TiRu3C2N2 (I4/mmm)

This crystal was modelled from TiNb3C2N2 (I4/mmm; itself made from NbN by substitution) by replacing Nb by Ru.

r2SCAN: meta-GGA DFT (our DFT code), gave the structure
HSE06: hybrid DFT (our DFT code), at the r2SCAN geometry
PBEsol: plane-wave DFT (our DFT code), relaxed for itself
PET-MAD-S 1.6: machine-learned potential, relaxed for itself

Computing times, on virtual CPUs of a shared AMD EPYC server
Method | k-points | One run
r2SCAN (our DFT code) | 12×12×12 | 51 s on 1 CPU
r2SCAN (VASP) | 12×12×12 | not given
PBEsol (our DFT code) | 12×12×12 | 52 s on 1 CPU
r2SCAN-L (VASP) | 12×12×12 | not given
r2SCAN+SOC (our DFT code) | 12×12×12 | 2.9 min on 4 CPUs
HSE06 (our DFT code) | 10×10×10 | 47 s on 8 CPUs
HSE12s (our DFT code) | 10×10×10 | 53 s on 8 CPUs
PET-MAD-S 1.6 | n/a | under 1 s on 1 CPU
One run is the wall time to compute the 8-atom cell from scratch, at fixed geometry with those k-points, plus any analysis of its bands, orbitals and charges, which differs between methods.

A machine-learned potential finds that this structure, once disturbed, distorts and gains at least 217 meV per atom. The formation energy's elemental references include diamond-cubic C. HSE06 tends to make a metal's bands too wide and its moments too large, so a GGA is often nearer to measurement. The density of states is a broadened average over interpolated bands, and can be 20% or more from the value at the Fermi level itself.

Tetragonal, I4/mmm (No. 139), with a = 4.242 Å, c = 8.738 Å
C 4e (0, 0, 0.244)
N 4c (0, 1/2, 0)
Ti 2b (0, 0, 1/2)
Ru 2a (0, 0, 0), 4d (0, 1/2, 1/4)

Property | r2SCAN | HSE06 | PBEsol | PET-MAD-S 1.6
Formation energy (eV/atom) | 0.185 | n/a | 0.197 | 0.147
Volume per atom (Å³) | 9.83 | n/a | 9.62 | 9.86
Density of states at E_F (states/eV per atom) | 0.91 | 0.59 | 0.95 | n/a
Highest phonon at Γ (cm⁻¹) | n/a | n/a | 481 | 561

It has no band gap in r2SCAN, and the states at the Fermi level are mainly Ru d. It has none in HSE06 or HSE12s either.

At 0 K, PBEsol finds it unstable, with imaginary vibration at the zone centre (down to 225i cm⁻¹). In r2SCAN it is unstable against its elements.